Crystal record: Lu3SiN (Cmcm)

This crystal was derived from Y3SiN (Cmcm) by replacing Y by Lu.

How was it computed?
VASP relaxed the cell in PBEsol, with PBE PAW potentials (N, Si, Lu), a 520 eV cutoff, Gaussian smearing of 0.1 eV. That geometry also served for r2SCAN (VASP). A copy was also relaxed with the machine-learned potential MACE-MPA-0.

Computing times, on virtual CPUs of a shared Intel Xeon server
Method | k-points | One run
PBEsol (VASP) | 10×10×4 | 3.6 min on 16 CPUs
r2SCAN (VASP) | 10×10×4 | 6.9 min on 16 CPUs
MS-B86bl (VASP) | 10×10×4 | 6.8 min on 16 CPUs
MACE-MPA-0 | n/a | under 1 s on 1 CPU
One run is the wall time to compute the 10-atom cell from scratch, at fixed geometry with those k-points, plus any analysis of its bands, orbitals and charges, which differs between methods.

The density of states is a broadened average over interpolated bands, and can be 20% or more from the value at the Fermi level itself.

What does the calculation predict?
Property | PBEsol | MACE-MPA-0 | r2SCAN
Formation energy (eV/atom) | −1.091 | −1.112 | n/a
Volume per atom (Å³) | 18.40 | 18.92 | n/a
Bulk modulus (GPa) | n/a | 113 | n/a
Density of states at E_F (states/eV per atom) | 0.77 | n/a | 0.69

It has no band gap in PBEsol, and the states at the Fermi level are mainly Lu d.

What is known of its stability?
At 0 K, MACE-MPA-0 finds no imaginary vibration in a supercell of 80 atoms.

Where are the atoms?
The crystal is orthorhombic, Cmcm (No. 63), with a = 3.504 Å, b = 11.725 Å, c = 8.960 Å. Its sites are N 4a (0, 0, 0); Si 4c (0, 0.2561, 1/4); Lu 4c (0, 0.0533, 3/4), 8f (0, 0.6281, 0.051).